Relaxed structures from a DFT study of Li on Y's site in Y2O3 (Ia-3)

They can include metastable forms and reference structures, such as a clean host or a free molecule. Learned potentials proposed many of the starting structures, and made any amorphous part.

A periodic cell (LiO48Y31, charge +1, atomic moments summing to 0.9 μB), relaxed in r2SCAN:
80
Lattice="0 0 -10.6087 0 10.6087 0 10.6087 0 0" pbc="T T T"
Y 5.269 0.008 -10.565
Y 5.317 5.297 -10.599
Y 7.954 7.624 -10.602
O 3.876 1.437 -9.673
O 6.773 3.918 -9.569
O 1.468 6.828 -9.505
O 9.254 9.228 -9.539
O 9.543 1.531 -9.277
O 1.033 3.875 -9.262
O 6.34 6.816 -9.23
O 4.191 9.115 -9.227
O 6.704 1.027 -9.1
O 3.907 4.288 -9.123
O 9.218 6.328 -9.09
O 1.169 10.157 -8.471
Y 5.24 2.605 -8.306
Y 10.524 7.85 -8.199
Y 8.327 0.001 -7.955
Y 2.316 5.306 -7.956
Y 7.553 5.301 -7.958
Li 3.502 10.575 -7.922
Y 10.522 2.762 -7.715
Y 5.244 7.996 -7.606
O 1.172 0.457 -7.447
O 9.217 4.283 -6.818
O 3.909 6.321 -6.787
O 6.704 9.578 -6.814
O 4.187 1.488 -6.682
O 6.338 3.792 -6.681
O 1.034 6.739 -6.649
O 9.544 9.079 -6.635
O 9.258 1.382 -6.369
O 1.469 3.78 -6.412
O 6.779 6.687 -6.346
O 3.865 9.183 -6.264
Y 2.763 2.353 -5.268
Y 7.953 2.984 -5.313
Y 0.013 5.278 -5.27
Y 5.318 5.312 -5.312
Y 2.678 7.624 -5.302
Y 7.917 8.272 -5.288
Y 5.272 10.599 -5.346
Y 10.551 10.512 -5.216
O 6.818 1.376 -4.283
O 3.819 3.93 -4.267
O 9.141 6.678 -4.252
O 1.482 9.216 -4.206
O 1.065 1.475 -4.05
O 9.562 3.8 -3.939
O 4.274 6.786 -3.913
O 6.349 9.123 -3.922
O 3.946 1.063 -3.785
O 6.699 4.262 -3.822
O 1.382 6.334 -3.788
O 9.235 9.553 -3.775
Y 5.337 2.655 -2.98
Y 0.015 7.931 -2.953
Y 7.577 0 -2.651
Y 3.017 5.304 -2.653
Y 8.298 5.306 -2.652
Y 2.346 0.003 -2.649
Y 0.016 2.681 -2.349
Y 5.34 7.953 -2.321
O 9.234 1.058 -1.53
O 1.378 4.282 -1.518
O 6.699 6.346 -1.482
O 3.945 9.544 -1.518
O 6.35 1.486 -1.384
O 4.274 3.829 -1.391
O 9.562 6.81 -1.363
O 1.065 9.133 -1.251
O 1.477 1.395 -1.094
O 9.139 3.931 -1.05
O 3.818 6.68 -1.036
O 6.82 9.232 -1.022
Y 10.548 0.096 -0.087
Y 7.915 2.335 -0.014
Y 2.676 2.988 -0.005
Y 0.01 5.331 -0.031
Y 2.765 8.258 -0.032

A periodic cell (LiO48Y31, charge +3, atomic moments summing to 0.9 μB), relaxed in r2SCAN:
80
Lattice="0 0 -10.6087 0 10.6087 0 10.6087 0 0" pbc="T T T"
O 3.833 1.425 -9.653
O 6.747 3.919 -9.565
O 1.463 6.708 -9.551
O 9.166 9.243 -9.553
O 1.019 3.867 -9.259
O 4.155 9.103 -9.264
O 9.568 1.508 -9.238
O 6.297 6.857 -9.231
O 6.692 1.032 -9.107
O 3.906 4.28 -9.106
O 9.187 6.341 -9.103
O 1.386 9.614 -9.068
Li 2.978 10.604 -8.706
Y 5.271 2.633 -8.4
Y 10.589 7.922 -8.272
Y 8.323 0.006 -7.963
Y 2.308 5.32 -7.979
Y 7.536 5.329 -7.981
Y 10.446 2.846 -7.718
Y 5.293 8.009 -7.674
O 9.142 4.308 -6.81
O 3.883 6.511 -6.798
O 6.651 9.592 -6.76
O 3.063 0.186 -6.743
O 4.071 1.294 -6.659
O 6.216 3.726 -6.668
O 1.008 6.734 -6.667
O 9.551 9.113 -6.649
O 9.284 1.407 -6.374
O 1.455 3.758 -6.415
O 6.742 6.693 -6.375
O 3.672 9.55 -6.313
Y 7.937 3.011 -5.303
Y 10.571 5.288 -5.281
Y 5.278 5.35 -5.311
Y 2.552 7.597 -5.268
Y 7.932 8.244 -5.306
Y 5.458 0.016 -5.151
Y 10.48 10.531 -5.168
Y 2.675 2.401 -5.142
O 9.108 6.665 -4.265
O 1.457 9.24 -4.27
O 6.866 1.381 -4.232
O 3.791 3.968 -4.247
O 1.044 1.493 -4.014
O 9.539 3.801 -3.938
O 4.22 6.844 -3.938
O 6.357 9.107 -3.897
O 3.974 1.096 -3.794
O 6.667 4.289 -3.844
O 1.359 6.346 -3.834
O 9.198 9.54 -3.781
Y 10.587 7.928 -2.962
Y 5.337 2.706 -2.937
Y 2.974 5.336 -2.626
Y 8.27 5.306 -2.642
Y 2.327 10.606 -2.647
Y 7.623 10.595 -2.568
Y 10.59 2.675 -2.316
Y 5.29 7.951 -2.285
O 9.242 1.039 -1.48
O 1.352 4.281 -1.526
O 6.669 6.348 -1.472
O 3.914 9.563 -1.507
O 6.353 1.497 -1.372
O 4.248 3.846 -1.383
O 9.539 6.807 -1.378
O 1.027 9.134 -1.389
O 1.483 1.393 -1.097
O 9.103 3.925 -1.047
O 3.786 6.695 -1.039
O 6.783 9.232 -1.011
Y 0.011 0.039 -0.028
Y 5.272 0.025 -0.003
Y 7.946 2.32 -0.003
Y 2.631 3.005 -0.021
Y 5.269 5.322 -0.002
Y 10.588 5.327 -0.026
Y 7.953 7.627 0.001
Y 2.605 8.275 -0.047

A periodic cell (LiO48Y31, charge -1, atomic moments summing to 0.9 μB), relaxed in r2SCAN:
80
Lattice="0 0 -10.6087 0 10.6087 0 10.6087 0 0" pbc="T T T"
Y 2.651 8.314 -10.596
O 3.818 1.38 -9.578
O 6.801 3.917 -9.585
O 1.497 6.668 -9.592
O 9.016 9.163 -9.482
O 9.52 1.541 -9.205
O 1.048 3.811 -9.242
O 6.343 6.786 -9.242
O 4.301 9.127 -9.235
O 6.675 1.031 -9.127
O 3.933 4.264 -9.121
O 9.229 6.328 -9.14
O 1.435 9.504 -9.093
Y 0.005 8.001 -8.353
Y 5.311 2.647 -8.326
Y 8.331 0.02 -7.996
Y 2.303 5.306 -7.979
Y 7.613 5.29 -7.98
Y 2.99 10.604 -7.988
Y 10.604 2.631 -7.645
Y 5.318 7.965 -7.622
O 1.388 1.04 -6.81
O 9.23 4.256 -6.816
O 3.93 6.347 -6.814
O 6.693 9.572 -6.805
O 4.269 1.498 -6.693
O 6.349 3.804 -6.694
O 1.038 6.801 -6.707
O 9.586 9.117 -6.685
O 1.504 3.929 -6.361
O 6.804 6.677 -6.362
O 3.812 9.229 -6.358
O 9.135 1.382 -6.326
Y 0.005 0.007 -5.312
Y 2.65 2.3 -5.317
Y 7.969 2.995 -5.308
Y 0 5.297 -5.33
Y 5.306 5.302 -5.318
Y 2.649 7.608 -5.328
Y 7.962 8.308 -5.323
Y 5.308 10.604 -5.316
O 6.796 1.378 -4.277
O 3.812 3.926 -4.276
O 9.108 6.671 -4.285
O 1.494 9.226 -4.273
O 1.039 1.494 -3.953
O 9.575 3.813 -3.938
O 4.261 6.799 -3.943
O 6.347 9.105 -3.944
O 3.924 1.038 -3.824
O 6.683 4.259 -3.824
O 1.379 6.338 -3.838
O 9.232 9.557 -3.83
Y 5.301 2.643 -3.008
Y 10.601 7.945 -3.018
Y 7.635 0.01 -2.65
Y 3.001 5.309 -2.658
Y 8.308 5.293 -2.664
Y 2.291 0.025 -2.619
Y 0.006 2.614 -2.292
Y 5.308 7.956 -2.318
O 9.194 1.103 -1.562
O 1.383 4.286 -1.502
O 6.679 6.335 -1.519
O 1.164 9.006 -1.471
O 3.944 9.574 -1.505
O 6.33 1.485 -1.395
O 4.261 3.81 -1.396
O 9.567 6.798 -1.398
O 1.543 1.421 -1.109
O 3.824 6.682 -1.052
O 6.799 9.224 -1.061
O 9.12 3.941 -1.045
Y 5.316 0.005 -0.009
Li 10.583 0.235 0
Y 8.004 2.274 -0.016
Y 2.639 2.979 -0.021
Y 0.008 5.3 -0.014
Y 5.308 5.293 -0.016
Y 7.959 7.612 -0.012

A periodic cell (LiO48Y31, charge -1, atomic moments summing to 0.8 μB), relaxed in r2SCAN:
80
Lattice="0 0 -10.6087 0 10.6087 0 10.6087 0 0" pbc="T T T"
Y 8.009 2.263 -10.604
Y 0.013 5.302 -10.606
Y 2.623 8.323 -10.603
Y 5.307 10.598 -10.6
O 3.815 1.371 -9.562
O 6.8 3.906 -9.573
O 1.496 6.667 -9.571
O 8.961 9.117 -9.407
O 9.504 1.531 -9.169
O 1.043 3.808 -9.221
O 6.339 6.769 -9.23
O 4.293 9.112 -9.222
O 6.669 1.025 -9.11
O 3.93 4.254 -9.105
O 9.23 6.335 -9.116
O 1.422 9.515 -9.073
Y 5.305 2.637 -8.305
Y 0.028 8.001 -8.322
Y 8.314 0.029 -7.953
Y 2.303 5.299 -7.961
Y 7.611 5.282 -7.96
Y 2.985 10.593 -7.97
Y -0.001 2.629 -7.62
Y 5.317 7.955 -7.607
O 1.387 1.038 -6.787
O 9.233 4.257 -6.795
O 3.931 6.338 -6.797
O 6.688 9.564 -6.781
O 4.269 1.489 -6.674
O 6.353 3.797 -6.678
O 1.041 6.795 -6.688
O 9.581 9.113 -6.662
O 9.136 1.382 -6.3
O 1.502 3.925 -6.339
O 6.805 6.669 -6.347
O 3.815 9.217 -6.347
Y 0.01 0 -5.29
Y 2.654 2.293 -5.299
Y 7.972 2.993 -5.286
Y 5.306 5.294 -5.301
Y 10.608 5.301 -5.302
Y 2.647 7.605 -5.306
Y 7.96 8.295 -5.3
Y 5.298 10.595 -5.298
O 6.79 1.372 -4.267
O 3.812 3.921 -4.259
O 9.111 6.672 -4.261
O 1.492 9.222 -4.28
O 1.043 1.491 -3.931
O 9.581 3.812 -3.916
O 4.264 6.791 -3.925
O 6.342 9.093 -3.927
O 3.923 1.031 -3.805
O 6.684 4.253 -3.805
O 1.382 6.335 -3.813
O 9.229 9.553 -3.81
Y 5.299 2.635 -2.994
Y 0.017 7.964 -2.975
Y 3.001 5.306 -2.641
Y 8.316 5.29 -2.648
Y 2.282 10.6 -2.608
Y 7.619 10.606 -2.649
Y 0.018 2.619 -2.28
Y 5.298 7.949 -2.299
O 9.165 1.137 -1.596
O 1.387 4.279 -1.478
O 6.672 6.322 -1.506
O 3.95 9.571 -1.491
O 6.331 1.473 -1.377
O 4.255 3.793 -1.377
O 9.562 6.788 -1.377
O 1.122 9.047 -1.423
O 1.527 1.392 -1.069
O 9.122 3.934 -1.021
O 3.815 6.675 -1.035
O 6.809 9.215 -1.041
Li 0.345 0.097 -0.066
Y 2.634 2.969 0.001
Y 5.297 5.282 -0.001
Y 7.942 7.583 -0.011

A periodic cell (LiO48Y31, charge -2), relaxed in r2SCAN:
80
Lattice="0 0 -10.6087 0 10.6087 0 10.6087 0 0" pbc="T T T"
Li 0.017 0.041 -10.563
Y 7.972 7.628 -10.599
Y 2.602 8.335 -10.606
O 3.815 1.383 -9.56
O 6.792 3.922 -9.571
O 1.488 6.669 -9.577
O 9.028 9.168 -9.486
O 9.492 1.569 -9.173
O 1.048 3.816 -9.229
O 6.344 6.79 -9.231
O 4.293 9.124 -9.226
O 6.665 1.033 -9.121
O 3.934 4.268 -9.108
O 9.223 6.313 -9.129
O 1.43 9.5 -9.052
Y 5.307 2.644 -8.314
Y 10.597 8.011 -8.344
Y 8.334 0.008 -8.009
Y 2.295 5.309 -7.968
Y 7.613 5.293 -7.972
Y 2.978 10.596 -7.98
Y 10.596 2.635 -7.63
Y 5.315 7.968 -7.617
O 1.382 1.049 -6.796
O 9.226 4.262 -6.794
O 3.929 6.348 -6.805
O 6.685 9.569 -6.796
O 4.266 1.504 -6.676
O 6.347 3.808 -6.681
O 1.037 6.795 -6.692
O 9.575 9.119 -6.669
O 6.8 6.677 -6.351
O 3.815 9.227 -6.351
O 9.125 1.384 -6.316
O 1.503 3.935 -6.343
Y 5.302 -0.001 -5.307
Y 10.607 0 -5.307
Y 2.642 2.296 -5.301
Y 7.967 2.993 -5.296
Y 5.303 5.304 -5.307
Y 10.608 5.304 -5.308
Y 2.638 7.613 -5.32
Y 7.963 8.311 -5.312
O 6.788 1.38 -4.265
O 3.807 3.93 -4.264
O 9.101 6.671 -4.274
O 1.482 9.225 -4.305
O 1.031 1.488 -3.943
O 9.567 3.813 -3.925
O 4.258 6.8 -3.933
O 6.337 9.102 -3.939
O 3.919 1.037 -3.818
O 6.677 4.258 -3.81
O 1.38 6.343 -3.823
O 9.223 9.559 -3.818
Y 5.29 2.637 -2.997
Y 0.012 7.971 -2.988
Y 7.625 0.012 -2.637
Y 2.994 5.314 -2.643
Y 8.311 5.299 -2.647
Y 2.269 10.597 -2.602
Y 0.009 2.601 -2.272
Y 5.3 7.964 -2.299
O 9.165 1.125 -1.577
O 1.384 4.295 -1.484
O 6.672 6.338 -1.508
O 1.137 9.015 -1.457
O 3.945 9.578 -1.492
O 6.312 1.484 -1.384
O 4.261 3.817 -1.383
O 9.557 6.793 -1.387
O 1.564 1.43 -1.113
O 6.793 9.225 -1.053
O 9.118 3.942 -1.034
O 3.815 6.685 -1.042
Y 5.303 -0.001 -0.002
Y 8.008 2.271 -0.009
Y 2.633 2.978 -0.015
Y 5.304 5.304 -0.003
Y 10.607 5.305 -0.003

A periodic cell (LiO48Y31, charge -2), relaxed in r2SCAN:
80
Lattice="0 0 -10.6087 0 10.6087 0 10.6087 0 0" pbc="T T T"
O 3.812 1.377 -9.579
O 6.792 3.915 -9.599
O 1.497 6.665 -9.595
O 9.058 9.177 -9.528
O 4.288 9.111 -9.251
O 9.435 1.641 -9.151
O 1.058 3.814 -9.24
O 6.35 6.786 -9.249
O 6.658 1.015 -9.147
O 3.938 4.266 -9.123
O 9.23 6.315 -9.139
O 1.429 9.501 -9.092
Y 10.605 8.006 -8.36
Y 5.311 2.636 -8.338
Y 8.349 0.014 -8.041
Y 2.304 5.307 -7.981
Y 7.616 5.285 -7.991
Y 2.975 10.593 -8.002
Y 10.595 2.643 -7.638
Y 5.322 7.966 -7.638
O 1.384 1.043 -6.819
O 9.23 4.27 -6.799
O 3.936 6.347 -6.82
O 6.694 9.573 -6.824
O 4.268 1.499 -6.702
O 6.353 3.798 -6.701
O 1.042 6.799 -6.709
O 9.584 9.117 -6.693
O 1.51 3.94 -6.352
O 6.805 6.674 -6.37
O 3.817 9.223 -6.37
O 9.13 1.38 -6.32
Y 2.646 2.294 -5.326
Y 7.976 2.994 -5.304
Y 0.004 5.309 -5.319
Y 5.309 5.298 -5.327
Y 2.643 7.612 -5.334
Y 7.969 8.31 -5.337
Y 0 10.607 -5.323
Y 5.307 10.606 -5.335
O 6.785 1.379 -4.29
O 3.809 3.925 -4.285
O 9.112 6.68 -4.283
O 1.486 9.22 -4.301
O 1.036 1.49 -3.969
O 4.264 6.795 -3.954
O 6.339 9.098 -3.966
O 9.582 3.819 -3.937
O 3.921 1.031 -3.842
O 6.683 4.259 -3.826
O 1.383 6.351 -3.829
O 9.225 9.554 -3.838
Y 5.292 2.636 -3.018
Y 0.009 7.979 -2.992
Y 7.624 0.011 -2.66
Y 3.001 5.311 -2.661
Y 8.318 5.298 -2.661
Y 2.281 10.605 -2.63
Y 0.014 2.598 -2.29
Y 5.306 7.958 -2.325
O 9.154 1.143 -1.633
O 1.39 4.298 -1.498
O 6.678 6.337 -1.524
O 3.937 9.562 -1.52
O 6.296 1.472 -1.412
O 4.266 3.817 -1.403
O 9.565 6.797 -1.398
O 1.08 9.077 -1.418
O 1.593 1.438 -1.153
O 3.817 6.685 -1.06
O 6.792 9.22 -1.073
O 9.123 3.947 -1.047
Li 0.181 10.342 -0.09
Y 8.003 2.268 -0.042
Y 2.637 2.98 -0.033
Y 0.003 5.299 -0.015
Y 5.309 5.298 -0.022
Y 7.979 7.631 -0.009
Y 2.614 8.326 -0.017
Y 5.3 10.605 -0.026

A periodic cell (LiO96Y63, charge -2), relaxed in r2SCAN:
160
Lattice="-10.6087 -10.6087 0 -10.6087 0 -10.6087 0 -10.6087 -10.6087" pbc="T T T"
O -12.205 -12.064 -20.074
O -14.878 -14.428 -19.836
O -17.281 -16.95 -19.709
Y -13.6 -15.91 -18.569
Y -12.874 -10.59 -18.622
Y -15.894 -13.249 -18.218
Y -10.625 -7.967 -18.233
O -17.281 -14.861 -17.398
O -14.526 -11.639 -17.398
O -9.222 -9.555 -17.394
O -16.952 -19.715 -17.283
O -14.865 -17.401 -17.281
O -11.623 -12.093 -17.266
O -14.407 -14.528 -16.952
O -19.711 -17.271 -16.938
O -12.084 -9.224 -16.901
Y -13.252 -18.219 -15.892
Y -15.902 -15.903 -15.904
Y -10.611 -15.909 -15.915
Y -18.569 -13.596 -15.907
Y -13.248 -12.896 -15.925
Y -10.604 -10.6 -15.919
Y -7.957 -8.295 -15.917
O -14.433 -19.839 -14.882
O -17.4 -17.282 -14.867
O -12.1 -14.526 -14.868
O -9.107 -11.988 -14.86
O -14.424 -9.226 -14.863
O -11.641 -17.396 -14.529
O -16.952 -14.41 -14.531
O -14.866 -12.099 -14.53
O -9.558 -9.108 -14.524
O -11.652 -6.796 -14.529
O -14.53 -16.953 -14.408
O -19.839 -14.864 -14.414
O -9.231 -14.868 -14.423
O -11.982 -11.646 -14.406
O -6.687 -9.566 -14.42
Y -15.912 -18.572 -13.602
Y -10.609 -13.26 -13.607
Y -18.22 -15.899 -13.255
Y -12.898 -15.92 -13.251
Y -13.608 -10.608 -13.261
Y -8.3 -10.608 -13.26
Y -12.922 -5.298 -13.258
Y -2.987 -10.597 -13.246
Y -10.606 -18.617 -12.876
Y -15.916 -13.254 -12.905
Y -5.305 -13.264 -12.921
Y -10.609 -7.953 -12.916
O -12.078 -20.062 -12.224
O -9.226 -16.923 -12.08
O -14.528 -14.867 -12.101
O -6.695 -11.663 -12.105
O -17.266 -11.636 -12.102
O -11.987 -9.566 -12.099
O -9.23 -6.352 -12.108
O -11.645 -14.407 -11.98
O -20.111 -12.151 -12.026
O -9.571 -12.1 -11.983
O -14.865 -9.109 -11.986
O -4.319 -9.137 -11.992
O -6.353 -6.793 -11.99
O -11.662 -3.821 -11.992
O -6.805 -14.537 -11.651
O -3.83 -12.001 -11.665
O -12.106 -6.69 -11.655
O -12.098 -17.259 -11.629
O -17.4 -14.53 -11.65
O -14.409 -11.983 -11.646
O -9.118 -9.231 -11.647
Li -20.932 -10.715 -10.658
Y -7.981 -18.245 -10.614
Y -10.604 -15.924 -10.599
Y -5.308 -15.915 -10.607
Y -13.26 -13.609 -10.607
Y -18.606 -12.884 -10.607
Y -7.957 -12.919 -10.606
Y -15.921 -10.605 -10.604
Y -10.61 -10.608 -10.607
Y -5.298 -10.616 -10.613
Y -13.263 -8.299 -10.607
Y -2.6 -8.343 -10.623
Y -7.956 -7.608 -10.608
Y -10.615 -5.294 -10.611
Y -5.303 -5.307 -10.611
Y -13.248 -2.976 -10.594
O -9.113 -14.525 -9.554
O -12.103 -11.985 -9.565
O -17.391 -9.223 -9.556
O -6.813 -9.235 -9.569
O -14.419 -6.685 -9.564
O -3.822 -6.689 -9.577
O -9.118 -3.942 -9.585
O -9.552 -17.39 -9.214
O -14.868 -14.425 -9.23
O -16.925 -12.09 -9.23
O -6.357 -12.111 -9.226
O -11.65 -9.115 -9.229
O -9.571 -6.806 -9.233
O -11.989 -14.863 -9.106
O -9.234 -11.648 -9.114
O -14.527 -9.561 -9.111
O -3.958 -9.589 -9.122
O -1.155 -8.992 -9.143
O -6.69 -6.348 -9.118
O -11.987 -4.304 -9.128
O -9.189 -1.086 -9.088
Y -10.61 -13.262 -8.296
Y -15.916 -7.957 -8.294
Y -5.295 -7.967 -8.32
Y -10.621 -2.589 -8.35
Y -8.295 -15.914 -7.952
Y -18.25 -10.617 -7.982
Y -12.918 -10.608 -7.952
Y -7.61 -10.608 -7.954
Y -8.318 -5.293 -7.966
Y -2.999 -5.325 -7.966
Y -10.609 -7.955 -7.607
Y -5.309 -2.65 -7.619
O -14.537 -11.654 -6.803
O -9.236 -9.57 -6.805
O -11.99 -6.352 -6.792
O -1.38 -6.333 -6.784
O -6.688 -4.264 -6.807
O -9.564 -14.412 -6.678
O -11.659 -12.103 -6.688
O -6.35 -9.115 -6.687
O -4.265 -6.809 -6.687
O -9.573 -3.81 -6.692
O -3.817 -3.936 -6.354
O -6.803 -1.38 -6.353
O -6.792 -11.986 -6.347
O -12.109 -9.228 -6.35
O -9.117 -6.685 -6.349
Y -13.264 -12.922 -5.301
Y -10.616 -10.611 -5.29
Y -5.301 -10.605 -5.305
Y -7.964 -8.313 -5.297
Y -2.647 -7.614 -5.304
Y -5.313 -5.313 -5.313
Y 0 -5.298 -5.297
Y -7.967 -2.998 -5.319
Y -5.311 -0.002 -5.308
O -9.131 -11.986 -4.29
O -6.807 -6.687 -4.263
O -1.505 -3.933 -4.263
O -9.579 -9.117 -3.945
O -6.356 -3.82 -3.934
O -4.279 -1.51 -3.945
O -12.001 -11.663 -3.825
O -6.687 -9.569 -3.815
O -3.935 -6.349 -3.815
Y -10.603 -13.233 -2.967
Y -5.319 -7.963 -2.996
Y -8.335 -10.61 -2.605
Y -7.62 -5.31 -2.646
O -3.944 -4.275 -1.504
O -6.348 -6.799 -1.376
O -9.054 -9.196 -1.096

A periodic cell (LiO96Y63), relaxed in r2SCAN:
160
Lattice="-10.6087 -10.6087 0 -10.6087 0 -10.6087 0 -10.6087 -10.6087" pbc="T T T"
O -12.283 -12.069 -20.063
O -14.889 -14.428 -19.825
O -17.278 -16.932 -19.696
Y -13.61 -15.915 -18.562
Y -12.915 -10.591 -18.611
Y -10.64 -7.97 -18.266
Y -15.915 -13.25 -18.207
O -9.233 -9.632 -17.496
O -17.301 -14.848 -17.373
O -14.546 -11.639 -17.391
O -16.962 -19.741 -17.327
O -14.865 -17.412 -17.287
O -11.602 -12.098 -17.316
O -14.414 -14.532 -16.955
O -19.727 -17.304 -16.949
O -12.085 -9.222 -16.929
Y -13.242 -18.217 -15.892
Y -15.906 -15.912 -15.917
Y -10.616 -15.887 -15.935
Y -18.574 -13.587 -15.862
Y -13.241 -12.898 -15.944
Y -10.613 -10.613 -15.932
Y -7.961 -8.304 -15.923
Y -10.604 -5.321 -15.911
O -14.418 -19.843 -14.879
O -17.405 -17.31 -14.894
O -12.1 -14.517 -14.878
O -9.11 -11.976 -14.871
O -14.427 -9.223 -14.86
O -9.558 -9.104 -14.561
O -11.634 -17.383 -14.541
O -16.96 -14.436 -14.534
O -14.856 -12.103 -14.542
O -11.66 -6.792 -14.529
O -14.531 -16.953 -14.412
O -19.861 -14.87 -14.378
O -9.232 -14.854 -14.45
O -11.982 -11.64 -14.434
O -6.685 -9.571 -14.443
Y -15.902 -18.582 -13.613
Y -10.607 -13.254 -13.611
Y -18.215 -15.953 -13.28
Y -12.891 -15.911 -13.261
Y -13.599 -10.605 -13.272
Y -8.3 -10.609 -13.264
Y -2.977 -10.589 -13.228
Y -12.934 -5.319 -13.246
Y -10.603 -18.571 -12.881
Y -15.872 -13.283 -12.95
Y -5.318 -13.25 -12.925
Y -10.609 -7.965 -12.926
O -12.022 -20.097 -12.159
O -9.233 -16.876 -12.082
O -14.512 -14.869 -12.105
O -17.286 -11.708 -12.098
O -6.695 -11.644 -12.1
O -11.989 -9.566 -12.101
O -9.231 -6.356 -12.104
O -11.647 -14.393 -11.983
O -9.569 -12.095 -11.986
O -14.874 -9.117 -11.983
O -4.291 -9.128 -11.991
O -6.351 -6.825 -12
O -11.653 -3.817 -11.96
O -17.355 -14.598 -11.695
O -6.808 -14.52 -11.653
O -14.419 -11.984 -11.654
O -3.837 -11.991 -11.669
O -9.121 -9.229 -11.661
O -12.1 -6.69 -11.652
O -12.101 -17.256 -11.633
O -20.206 -11.982 -11.446
Li -10.832 -20.916 -10.653
Y -7.978 -18.189 -10.616
Y -15.869 -15.966 -10.629
Y -10.609 -15.897 -10.598
Y -5.32 -15.898 -10.609
Y -13.255 -13.6 -10.603
Y -18.399 -13.041 -10.609
Y -7.96 -12.909 -10.6
Y -15.897 -10.596 -10.625
Y -10.606 -10.609 -10.606
Y -5.304 -10.606 -10.604
Y -13.254 -8.307 -10.604
Y -2.615 -8.323 -10.619
Y -7.953 -7.62 -10.606
Y -10.607 -5.331 -10.607
Y -13.301 -2.977 -10.599
O -9.485 -1.038 -9.949
O -12.102 -11.978 -9.55
O -17.373 -9.207 -9.577
O -6.814 -9.23 -9.555
O -14.414 -6.682 -9.574
O -3.801 -6.687 -9.558
O -9.104 -3.915 -9.571
O -9.114 -14.512 -9.533
O -9.563 -17.374 -9.214
O -14.896 -14.414 -9.241
O -17.01 -12.089 -9.202
O -6.357 -12.101 -9.214
O -11.649 -9.111 -9.218
O -1.106 -9.071 -9.209
O -9.563 -6.803 -9.225
O -11.996 -14.847 -9.098
O -9.236 -11.637 -9.108
O -14.528 -9.577 -9.116
O -3.959 -9.563 -9.117
O -6.68 -6.338 -9.13
O -11.981 -4.29 -9.118
Y -10.701 -2.633 -8.436
Y -10.606 -13.252 -8.282
Y -5.303 -7.959 -8.301
Y -15.891 -7.93 -8.319
Y -18.148 -10.517 -7.96
Y -8.307 -5.3 -7.955
Y -2.997 -5.31 -7.958
Y -8.3 -15.9 -7.939
Y -12.9 -10.604 -7.938
Y -7.614 -10.604 -7.945
Y -10.601 -7.963 -7.593
Y -5.295 -2.658 -7.599
O -14.53 -11.653 -6.798
O -9.231 -9.582 -6.769
O -11.989 -6.355 -6.804
O -1.381 -6.336 -6.794
O -6.684 -4.251 -6.806
O -11.639 -12.095 -6.655
O -6.352 -9.107 -6.667
O -4.266 -6.793 -6.681
O -9.581 -3.776 -6.738
O -9.566 -14.403 -6.642
O -6.808 -1.354 -6.376
O -6.828 -11.975 -6.309
O -12.082 -9.238 -6.314
O -9.113 -6.675 -6.346
O -3.808 -3.923 -6.343
Y -13.263 -12.911 -5.299
Y -5.304 -10.6 -5.298
Y -7.963 -8.294 -5.288
Y -2.652 -7.615 -5.31
Y -5.313 -5.302 -5.302
Y -7.977 -2.984 -5.327
Y -5.29 -0.011 -5.289
Y -10.599 -10.607 -5.249
O -6.799 -6.675 -4.258
O -1.474 -3.91 -4.224
O -9.132 -12.006 -4.04
O -9.565 -9.112 -3.928
O -6.36 -3.795 -3.943
O -4.266 -1.498 -3.939
O -11.992 -11.681 -3.789
O -6.689 -9.56 -3.775
O -3.928 -6.34 -3.813
Y -10.685 -13.299 -2.965
Y -5.311 -7.938 -2.988
Y -7.624 -5.286 -2.655
Y -8.282 -10.512 -2.557
O -3.946 -4.266 -1.508
O -6.345 -6.775 -1.378
O -9.031 -9.099 -1.127
